Computed properties of PbCd4S3Te2 (I4/mmm)

The starting structure is that of CdS (Fm-3m), with 1/5 of the Cd replaced by Pb and 2/5 of the S replaced by Te in one ordered arrangement.

How was it computed?
The geometry is from PBEsol (VASP, 500 eV cutoff) under symmetry constraints. Values from the machine-learned potential SevenNet-l3i5 and r2SCAN (VASP) follow a separate relaxation.

Computing times, on virtual CPUs of a shared Intel Xeon server
Method | k-points | One run
PBEsol (VASP) | 7×7×7 | 2.5 min on 2 CPUs
MS0 (VASP) | 7×7×7 | 5.8 min on 2 CPUs
r2SCAN (VASP) | 7×7×7 | 3.3 min on 8 CPUs
HSE06 (VASP) | 4×4×4 | 21 min on 16 CPUs
SevenNet-l3i5 | n/a | under 1 s on 1 CPU
One run is the wall time to compute the 10-atom cell from scratch, at fixed geometry with those k-points, plus any analysis of its bands, orbitals and charges, which differs between methods.

A machine-learned potential finds that this structure, once disturbed, distorts and gains at least 38 meV per atom. The formation energy's elemental references include the S8 molecule. The density of states is a broadened average over interpolated bands, and can be 20% or more from the value at the Fermi level itself.

Where are the atoms?
{"space_group": "I4/mmm (No. 139)", "abc_angstrom": [4.094, 4.094, 28.712], "angles": [90, 90, 90], "sites": [["S", "4e", 0, 0, 0.0985], ["S", "2b", 0, 0, 0.5], ["Cd", "4e", 0, 0, 0.1902], ["Cd", "4e", 0, 0, 0.4051], ["Te", "4e", 0, 0, 0.3024], ["Pb", "2a", 0, 0, 0]]}

What does the calculation predict?
Formation energy (eV/atom): PBEsol gives −0.378, SevenNet-l3i5 gives −0.395, r2SCAN gives −0.522
Volume per atom (Å³): PBEsol gives 24.06, SevenNet-l3i5 gives 25.57, r2SCAN gives 25.01
Density of states at E_F (states/eV per atom): PBEsol gives 0.20, r2SCAN gives 0.12

It has no band gap in PBEsol, and the states at the Fermi level are mainly Te p and S p.

What is known of its stability?
At 0 K, SevenNet-l3i5 finds it unstable, with imaginary vibration at the zone centre (down to 73i cm⁻¹).